Relaxed structures: Cd2SeTe

In Cd2SeTe, one Se atom in 9 (site 3 of 3) was replaced by S or Sb. All runs used one cell of 36 atoms, in which the atoms and the lattice relaxed.

Cd2SeTe (P3m1), relaxed in r2SCAN (VASP):
{"group": "P3m1", "cell": {"a": 4.491, "c": 21.982}, "sites": [["Cd", "1a", 0, 0, 0.0085], ["Cd", "1a", 0, 0, 0.498], ["Cd", "1b", "1/3", "2/3", 0.165], ["Cd", "1b", "1/3", "2/3", 0.6549], ["Cd", "1c", "2/3", "1/3", 0.342], ["Cd", "1c", "2/3", "1/3", 0.832], ["Se", "1a", 0, 0, 0.1293], ["Se", "1a", 0, 0, 0.6192], ["Se", "1c", "2/3", "1/3", 0.4627], ["Te", "1b", "1/3", "2/3", 0.294], ["Te", "1b", "1/3", "2/3", 0.7839], ["Te", "1c", "2/3", "1/3", 0.9605]]}

S substituting for Se (site 3 of 3) in Cd2SeTe (P3m1), 1 in 9, relaxed in r2SCAN (VASP):
{"group": "P31m", "cell": {"a": 7.759, "c": 21.937}, "sites": [["Cd", "1a", 0, 0, 0.0127], ["Cd", "1a", 0, 0, 0.4975], ["Cd", "2b", "1/3", "2/3", 0.009], ["Cd", "2b", "1/3", "2/3", 0.4977], ["Cd", "3c", 0, 0.3236, 0.1633], ["Cd", "3c", 0, 0.3333, 0.6552], ["Cd", "3c", 0, 0.6664, 0.341], ["Cd", "3c", 0, 0.6679, 0.8331], ["S", "1a", 0, 0, 0.1293], ["Se", "1a", 0, 0, 0.619], ["Se", "2b", "1/3", "2/3", 0.1298], ["Se", "2b", "1/3", "2/3", 0.6191], ["Se", "3c", 0, 0.6664, 0.462], ["Te", "3c", 0, 0.3325, 0.2926], ["Te", "3c", 0, 0.3342, 0.7845], ["Te", "3c", 0, 0.6689, 0.9617]]}

S substituting for Se (site 3 of 3) in Cd2SeTe (P3m1), 1 in 9, relaxed in PBE (Quantum ESPRESSO):
{"group": "P31m", "cell": {"a": 7.845, "c": 22.171}, "sites": [["Cd", "1a", 0, 0, 0.5022], ["Cd", "1a", 0, 0, 0.9875], ["Cd", "2b", "1/3", "2/3", 0.5021], ["Cd", "2b", "1/3", "2/3", 0.9912], ["Cd", "3c", 0, 0.3233, 0.8367], ["Cd", "3c", 0, 0.3333, 0.3445], ["Cd", "3c", 0, 0.6665, 0.6591], ["Cd", "3c", 0, 0.668, 0.1669], ["S", "1a", 0, 0, 0.8711], ["Se", "1a", 0, 0, 0.3808], ["Se", "2b", "1/3", "2/3", 0.3807], ["Se", "2b", "1/3", "2/3", 0.8705], ["Se", "3c", 0, 0.6664, 0.5382], ["Te", "3c", 0, 0.3326, 0.7074], ["Te", "3c", 0, 0.3342, 0.2152], ["Te", "3c", 0, 0.6689, 0.0384]]}

Sb substituting for Se (site 3 of 3) in Cd2SeTe (P3m1), 1 in 9, spin-polarized, relaxed in r2SCAN (VASP):
{"group": "P31m", "cell": {"a": 7.805, "c": 22.023}, "sites": [["Cd", "1a", 0, 0, 0.5013], ["Cd", "1a", 0, 0, 0.9965], ["Cd", "2b", "1/3", "2/3", 0.502], ["Cd", "2b", "1/3", "2/3", 0.9902], ["Cd", "3c", 0, 0.3297, 0.6571], ["Cd", "3c", 0, 0.3356, 0.1691], ["Cd", "3c", 0, 0.6602, 0.8351], ["Cd", "3c", 0, 0.6664, 0.3457], ["Sb", "1a", 0, 0, 0.8706], ["Se", "1a", 0, 0, 0.3803], ["Se", "2b", "1/3", "2/3", 0.3807], ["Se", "2b", "1/3", "2/3", 0.8702], ["Se", "3c", 0, 0.3328, 0.5361], ["Te", "3c", 0, 0.3375, 0.0411], ["Te", "3c", 0, 0.6632, 0.7044], ["Te", "3c", 0, 0.6684, 0.2167]]}

Sb substituting for Se (site 3 of 3) in Cd2SeTe (P3m1), 1 in 9, spin-polarized, relaxed in PBE (Quantum ESPRESSO):
{"group": "P31m", "cell": {"a": 7.887, "c": 22.275}, "sites": [["Cd", "1a", 0, 0, 0.5012], ["Cd", "1a", 0, 0, 0.9961], ["Cd", "2b", "1/3", "2/3", 0.5018], ["Cd", "2b", "1/3", "2/3", 0.9905], ["Cd", "3c", 0, 0.3298, 0.6571], ["Cd", "3c", 0, 0.3357, 0.169], ["Cd", "3c", 0, 0.6602, 0.8351], ["Cd", "3c", 0, 0.6665, 0.3453], ["Sb", "1a", 0, 0, 0.8708], ["Se", "1a", 0, 0, 0.3802], ["Se", "2b", "1/3", "2/3", 0.3806], ["Se", "2b", "1/3", "2/3", 0.8706], ["Se", "3c", 0, 0.3328, 0.5363], ["Te", "3c", 0, 0.3371, 0.0412], ["Te", "3c", 0, 0.6632, 0.7045], ["Te", "3c", 0, 0.6685, 0.2165]]}
